Relaxed structures: CaMoO4

In CaMoO4, a fraction x of the Ca atoms was replaced by Zn. Every composition used one cell of 12 atoms with 2 of these sites, and the atoms and the lattice relaxed.

CaZnMo2O8 (I-4), unstable to distortion according to a learned potential, relaxed in PBEsol:
{"group": "I-4", "cell": {"a": 5.073, "c": 10.905}, "sites": [["Ca", "2a", 0, 0, 0], ["Mo", "2b", 0, 0, 0.5], ["Mo", "2c", 0, 0.5, 0.25], ["O", "8g", 0.1539, 0.2493, 0.5907], ["O", "8g", 0.1703, 0.7469, 0.1649], ["Zn", "2d", 0, 0.5, 0.75]]}
